Relaxed structures: RhCo7

In RhCo7, one Rh atom in 4 was replaced by Mn or Pt. All runs used one cell of 32 atoms, in which the atoms and the lattice relaxed.

Mn substituting for Rh in RhCo7 (Fm-3m), 1 in 4, spin-polarized, relaxed in r2SCAN:
{"group": "Pm-3m", "cell": {"a": 7.136}, "sites": [["Co", "1a", 0, 0, 0], ["Co", "3c", 0, 0.5, 0.5], ["Co", "12i", 0, 0.2496, 0.2496], ["Co", "12j", 0.2497, 0.2497, 0.5], ["Mn", "1b", 0.5, 0.5, 0.5], ["Rh", "3d", 0, 0, 0.5]]}

Mn substituting for Rh in RhCo7 (Fm-3m), 1 in 4, spin-polarized, relaxed in PBEsol:
{"group": "Pm-3m", "cell": {"a": 7.021}, "sites": [["Co", "1a", 0, 0, 0], ["Co", "3c", 0, 0.5, 0.5], ["Co", "12i", 0, 0.2503, 0.2503], ["Co", "12j", 0.2524, 0.2524, 0.5], ["Mn", "1b", 0.5, 0.5, 0.5], ["Rh", "3d", 0, 0, 0.5]]}

Pt substituting for Rh in RhCo7 (Fm-3m), 1 in 4, spin-polarized, relaxed in r2SCAN:
{"group": "Pm-3m", "cell": {"a": 7.154}, "sites": [["Co", "1a", 0, 0, 0], ["Co", "3c", 0, 0.5, 0.5], ["Co", "12i", 0, 0.2499, 0.2499], ["Co", "12j", 0.2487, 0.2487, 0.5], ["Pt", "1b", 0.5, 0.5, 0.5], ["Rh", "3d", 0, 0, 0.5]]}

Pt substituting for Rh in RhCo7 (Fm-3m), 1 in 4, spin-polarized, relaxed in PBEsol:
{"group": "Pm-3m", "cell": {"a": 7.062}, "sites": [["Co", "1a", 0, 0, 0], ["Co", "3c", 0, 0.5, 0.5], ["Co", "12i", 0, 0.2499, 0.2499], ["Co", "12j", 0.2485, 0.2485, 0.5], ["Pt", "1b", 0.5, 0.5, 0.5], ["Rh", "3d", 0, 0, 0.5]]}
